Relaxed structures: NbW

Films of NbW with (111) faces were cut to different thicknesses. Each has the bulk's composition, and bare surfaces. The in-plane lattice was held at the bulk's, and all atoms relaxed.

NbW (Fd-3m), relaxed in r2SCAN (our DFT code):
{"group": "Fd-3m", "origin": 2, "cell": {"a": 6.447}, "sites": [["Nb", "8a", 0.125, 0.125, 0.125], ["W", "8b", 0.125, 0.125, 0.625]]}

NbW (Fd-3m), relaxed in PBEsol (GPAW):
{"group": "Fd-3m", "origin": 2, "cell": {"a": 6.401}, "sites": [["Nb", "8a", 0.125, 0.125, 0.125], ["W", "8b", 0.125, 0.125, 0.625]]}

NbW (Fd-3m), relaxed in PBEsol+SOC (our DFT code):
{"group": "Fd-3m", "origin": 2, "cell": {"a": 6.406}, "sites": [["Nb", "8a", 0.125, 0.125, 0.125], ["W", "8b", 0.125, 0.125, 0.625]]}

The (111) surface of NbW (Fd-3m), 7.4 Å film, relaxed in r2SCAN (our DFT code):
8
Lattice="4.5588 0 0 -2.2794 3.948 0 0 0 19.4716" pbc="T T F"
Nb 0 2.632 6.625
W 0 0 7.533
W 2.279 1.316 8.247
Nb 0 2.632 9.274
Nb 0 0 10.198
W 2.279 1.316 11.224
W 0 2.632 11.939
Nb 0 0 12.846

The (111) surface of NbW (Fd-3m), 7.4 Å film, relaxed in PBEsol (GPAW):
8
Lattice="4.5263 0 0 -2.2632 3.9199 0 0 0 19.4716" pbc="T T F"
Nb 0 2.613 6.649
W 0 0 7.549
W 2.263 1.307 8.265
Nb 0 2.613 9.277
Nb 0 0 10.195
W 2.263 1.307 11.207
W 0 2.613 11.923
Nb 0 0 12.822

The (111) surface of NbW (Fd-3m), 7.4 Å film, relaxed in PBEsol+SOC (our DFT code):
8
Lattice="4.5296 0 0 -2.2648 3.9228 0 0 0 19.4716" pbc="T T F"
Nb 0 2.615 6.656
W 0 0 7.546
W 2.265 1.308 8.265
Nb 0 2.615 9.278
Nb 0 0 10.194
W 2.265 1.308 11.207
W 0 2.615 11.926
Nb 0 0 12.815

The (111) surface of NbW (Fd-3m), 11.1 Å film, relaxed in r2SCAN (our DFT code):
12
Lattice="4.5588 0 0 -2.2794 3.948 0 0 0 23.1696" pbc="T T F"
Nb 0 2.632 6.657
W 0 0 7.517
W 2.279 1.316 8.254
Nb 0 2.632 9.283
Nb 0 0 10.18
W 2.279 1.316 11.116
W 0 2.632 12.054
Nb 0 0 12.989
Nb 2.279 1.316 13.886
W 0 2.632 14.916
W 0 0 15.652
Nb 2.279 1.316 16.513

The (111) surface of NbW (Fd-3m), 11.1 Å film, relaxed in PBEsol (GPAW):
12
Lattice="4.5263 0 0 -2.2632 3.9199 0 0 0 23.1696" pbc="T T F"
Nb 0 2.613 6.694
W 0 0 7.539
W 2.263 1.307 8.279
Nb 0 2.613 9.302
Nb 0 0 10.191
W 2.263 1.307 11.116
W 0 2.613 12.053
Nb 0 0 12.979
Nb 2.263 1.307 13.867
W 0 2.613 14.89
W 0 0 15.63
Nb 2.263 1.307 16.476

The (111) surface of NbW (Fd-3m), 11.1 Å film, relaxed in PBEsol+SOC (our DFT code):
12
Lattice="4.5296 0 0 -2.2648 3.9228 0 0 0 23.1696" pbc="T T F"
Nb 0 2.615 6.692
W 0 0 7.541
W 2.265 1.308 8.28
Nb 0 2.615 9.299
Nb 0 0 10.193
W 2.265 1.308 11.117
W 0 2.615 12.053
Nb 0 0 12.976
Nb 2.265 1.308 13.87
W 0 2.615 14.89
W 0 0 15.629
Nb 2.265 1.308 16.477

The (111) surface of NbW (Fd-3m), 14.8 Å film, relaxed in r2SCAN (our DFT code):
16
Lattice="4.5588 0 0 -2.2794 3.948 0 0 0 26.8677" pbc="T T F"
Nb 0 2.632 6.655
W 0 0 7.521
W 2.279 1.316 8.259
Nb 0 2.632 9.262
Nb 0 0 10.179
W 2.279 1.316 11.107
W 0 2.632 12.042
Nb 0 0 12.982
Nb 2.279 1.316 13.885
W 0 2.632 14.825
W 0 0 15.761
Nb 2.279 1.316 16.689
Nb 0 2.632 17.606
W 0 0 18.609
W 2.279 1.316 19.347
Nb 0 2.632 20.213

The (111) surface of NbW (Fd-3m), 14.8 Å film, relaxed in PBEsol (GPAW):
16
Lattice="4.5263 0 0 -2.2632 3.9199 0 0 0 26.8677" pbc="T T F"
Nb 0 2.613 6.7
W 0 0 7.552
W 2.263 1.307 8.292
Nb 0 2.613 9.293
Nb 0 0 10.201
W 2.263 1.307 11.12
W 0 2.613 12.051
Nb 0 0 12.985
Nb 2.263 1.307 13.882
W 0 2.613 14.817
W 0 0 15.748
Nb 2.263 1.307 16.667
Nb 0 2.613 17.574
W 0 0 18.576
W 2.263 1.307 19.316
Nb 0 2.613 20.168

The (111) surface of NbW (Fd-3m), 14.8 Å film, relaxed in PBEsol+SOC (our DFT code):
16
Lattice="4.5296 0 0 -2.2648 3.9228 0 0 0 26.8677" pbc="T T F"
Nb 0 2.615 6.696
W 0 0 7.549
W 2.265 1.308 8.292
Nb 0 2.615 9.289
Nb 0 0 10.199
W 2.265 1.308 11.118
W 0 2.615 12.05
Nb 0 0 12.985
Nb 2.265 1.308 13.883
W 0 2.615 14.818
W 0 0 15.75
Nb 2.265 1.308 16.668
Nb 0 2.615 17.578
W 0 0 18.576
W 2.265 1.308 19.319
Nb 0 2.615 20.171

The (111) surface of NbW (Fd-3m), 18.5 Å film, relaxed in r2SCAN (our DFT code):
20
Lattice="4.5588 0 0 -2.2794 3.948 0 0 0 30.5657" pbc="T T F"
Nb 0 2.632 6.632
W 0 0 7.493
W 2.279 1.316 8.228
Nb 0 2.632 9.243
Nb 0 0 10.154
W 2.279 1.316 11.092
W 0 2.632 12.025
Nb 0 0 12.955
Nb 2.279 1.316 13.876
W 0 2.632 14.81
W 0 0 15.756
Nb 2.279 1.316 16.69
Nb 0 2.632 17.611
W 0 0 18.54
W 2.279 1.316 19.473
Nb 0 2.632 20.411
Nb 0 0 21.323
W 2.279 1.316 22.338
W 0 2.632 23.073
Nb 0 0 23.934

The (111) surface of NbW (Fd-3m), 18.5 Å film, relaxed in PBEsol (GPAW):
20
Lattice="4.5263 0 0 -2.2632 3.9199 0 0 0 30.5657" pbc="T T F"
Nb 0 2.613 6.691
W 0 0 7.538
W 2.263 1.307 8.274
Nb 0 2.613 9.286
Nb 0 0 10.189
W 2.263 1.307 11.117
W 0 2.613 12.046
Nb 0 0 12.97
Nb 2.263 1.307 13.885
W 0 2.613 14.814
W 0 0 15.752
Nb 2.263 1.307 16.681
Nb 0 2.613 17.595
W 0 0 18.52
W 2.263 1.307 19.449
Nb 0 2.613 20.377
Nb 0 0 21.279
W 2.263 1.307 22.291
W 0 2.613 23.028
Nb 0 0 23.875

The (111) surface of NbW (Fd-3m), 18.5 Å film, relaxed in PBEsol+SOC (our DFT code):
20
Lattice="4.5296 0 0 -2.2648 3.9228 0 0 0 30.5657" pbc="T T F"
Nb 0 2.615 6.689
W 0 0 7.537
W 2.265 1.308 8.273
Nb 0 2.615 9.285
Nb 0 0 10.19
W 2.265 1.308 11.115
W 0 2.615 12.044
Nb 0 0 12.97
Nb 2.265 1.308 13.886
W 0 2.615 14.813
W 0 0 15.752
Nb 2.265 1.308 16.68
Nb 0 2.615 17.595
W 0 0 18.521
W 2.265 1.308 19.45
Nb 0 2.615 20.376
Nb 0 0 21.281
W 2.265 1.308 22.293
W 0 2.615 23.029
Nb 0 0 23.877
